Relaxed structures: ScNbO4

A uniaxial stress strained ScNbO4 along [100]. Positive strain is tensile. Indices refer to the conventional cell of the ordered crystal (Cmmm). On the tetragonal axes of the simpler crystal in which Sc and Nb aren't told apart, [100] is of the type <110>. The atoms and the rest of the lattice relaxed, so that the only stress is the imposed one.

ScNbO4 (Cmmm), relaxed in r2SCAN (VASP):
{"group": "Cmmm", "cell": {"a": 6.695, "b": 6.886, "c": 3.149}, "sites": [["Nb", "2d", 0, 0, 0.5], ["O", "4h", 0.2052, 0.5, 0.5], ["O", "4i", 0, 0.1883, 0], ["Sc", "2b", 0, 0.5, 0]]}

ScNbO4 (Cmmm), -1.6% uniaxial strain along [100], relaxed in PBEsol (VASP):
{"group": "Cmmm", "cell": {"a": 6.541, "b": 6.828, "c": 3.128}, "sites": [["Nb", "2d", 0, 0, 0.5], ["O", "4h", 0.2048, 0.5, 0.5], ["O", "4i", 0, 0.1867, 0], ["Sc", "2b", 0, 0.5, 0]]}

ScNbO4 (Cmmm), -1.6% uniaxial strain along [100], relaxed in r2SCAN (VASP):
{"group": "Cmmm", "cell": {"a": 6.589, "b": 6.881, "c": 3.167}, "sites": [["Nb", "2d", 0, 0, 0.5], ["O", "4h", 0.2033, 0.5, 0.5], ["O", "4i", 0, 0.188, 0], ["Sc", "2b", 0, 0.5, 0]]}

ScNbO4 (Cmmm), -1.6% uniaxial strain along [100], relaxed in LDA (SIESTA):
{"group": "Cmmm", "cell": {"a": 6.483, "b": 6.744, "c": 3.118}, "sites": [["Nb", "2d", 0, 0, 0.5], ["O", "4h", 0.2032, 0.5, 0.5], ["O", "4i", 0, 0.1881, 0], ["Sc", "2b", 0, 0.5, 0]]}

ScNbO4 (Cmmm), -0.8% uniaxial strain along [100], relaxed in PBEsol (VASP):
{"group": "Cmmm", "cell": {"a": 6.594, "b": 6.831, "c": 3.119}, "sites": [["Nb", "2d", 0, 0, 0.5], ["O", "4h", 0.2057, 0.5, 0.5], ["O", "4i", 0, 0.1868, 0], ["Sc", "2b", 0, 0.5, 0]]}

ScNbO4 (Cmmm), -0.8% uniaxial strain along [100], relaxed in r2SCAN (VASP):
{"group": "Cmmm", "cell": {"a": 6.642, "b": 6.884, "c": 3.157}, "sites": [["Nb", "2d", 0, 0, 0.5], ["O", "4h", 0.2043, 0.5, 0.5], ["O", "4i", 0, 0.1882, 0], ["Sc", "2b", 0, 0.5, 0]]}

ScNbO4 (Cmmm), -0.8% uniaxial strain along [100], relaxed in LDA (SIESTA):
{"group": "Cmmm", "cell": {"a": 6.536, "b": 6.749, "c": 3.108}, "sites": [["Nb", "2d", 0, 0, 0.5], ["O", "4h", 0.2042, 0.5, 0.5], ["O", "4i", 0, 0.1883, 0], ["Sc", "2b", 0, 0.5, 0]]}

ScNbO4 (Cmmm), +0.8% uniaxial strain along [100], relaxed in PBEsol (VASP):
{"group": "Cmmm", "cell": {"a": 6.701, "b": 6.836, "c": 3.102}, "sites": [["Nb", "2d", 0, 0, 0.5], ["O", "4h", 0.2076, 0.5, 0.5], ["O", "4i", 0, 0.187, 0], ["Sc", "2b", 0, 0.5, 0]]}

ScNbO4 (Cmmm), +0.8% uniaxial strain along [100], relaxed in r2SCAN (VASP):
{"group": "Cmmm", "cell": {"a": 6.75, "b": 6.889, "c": 3.14}, "sites": [["Nb", "2d", 0, 0, 0.5], ["O", "4h", 0.2061, 0.5, 0.5], ["O", "4i", 0, 0.1884, 0], ["Sc", "2b", 0, 0.5, 0]]}

ScNbO4 (Cmmm), +0.8% uniaxial strain along [100], relaxed in LDA (SIESTA):
{"group": "Cmmm", "cell": {"a": 6.641, "b": 6.755, "c": 3.09}, "sites": [["Nb", "2d", 0, 0, 0.5], ["O", "4h", 0.2061, 0.5, 0.5], ["O", "4i", 0, 0.1885, 0], ["Sc", "2b", 0, 0.5, 0]]}

ScNbO4 (Cmmm), +1.6% uniaxial strain along [100], relaxed in PBEsol (VASP):
{"group": "Cmmm", "cell": {"a": 6.754, "b": 6.838, "c": 3.094}, "sites": [["Nb", "2d", 0, 0, 0.5], ["O", "4h", 0.2084, 0.5, 0.5], ["O", "4i", 0, 0.1871, 0], ["Sc", "2b", 0, 0.5, 0]]}

ScNbO4 (Cmmm), +1.6% uniaxial strain along [100], relaxed in r2SCAN (VASP):
{"group": "Cmmm", "cell": {"a": 6.803, "b": 6.891, "c": 3.133}, "sites": [["Nb", "2d", 0, 0, 0.5], ["O", "4h", 0.207, 0.5, 0.5], ["O", "4i", 0, 0.1885, 0], ["Sc", "2b", 0, 0.5, 0]]}

ScNbO4 (Cmmm), +1.6% uniaxial strain along [100], relaxed in LDA (SIESTA):
{"group": "Cmmm", "cell": {"a": 6.694, "b": 6.758, "c": 3.082}, "sites": [["Nb", "2d", 0, 0, 0.5], ["O", "4h", 0.207, 0.5, 0.5], ["O", "4i", 0, 0.1886, 0], ["Sc", "2b", 0, 0.5, 0]]}

ScNbO4 (Cmmm), +1.6% uniaxial strain along [100], other dimensions held, relaxed in PBEsol (VASP):
{"group": "Cmmm", "cell": {"a": 6.754, "b": 6.832, "c": 3.111}, "sites": [["Nb", "2d", 0, 0, 0.5], ["O", "4h", 0.2083, 0.5, 0.5], ["O", "4i", 0, 0.1869, 0], ["Sc", "2b", 0, 0.5, 0]]}

ScNbO4 (Cmmm), +1.6% uniaxial strain along [100], other dimensions held, relaxed in r2SCAN (VASP):
{"group": "Cmmm", "cell": {"a": 6.803, "b": 6.886, "c": 3.149}, "sites": [["Nb", "2d", 0, 0, 0.5], ["O", "4h", 0.2069, 0.5, 0.5], ["O", "4i", 0, 0.1882, 0], ["Sc", "2b", 0, 0.5, 0]]}

ScNbO4 (Cmmm), +1.6% uniaxial strain along [100], other dimensions held, relaxed in LDA (SIESTA):
{"group": "Cmmm", "cell": {"a": 6.694, "b": 6.752, "c": 3.099}, "sites": [["Nb", "2d", 0, 0, 0.5], ["O", "4h", 0.2069, 0.5, 0.5], ["O", "4i", 0, 0.1883, 0], ["Sc", "2b", 0, 0.5, 0]]}
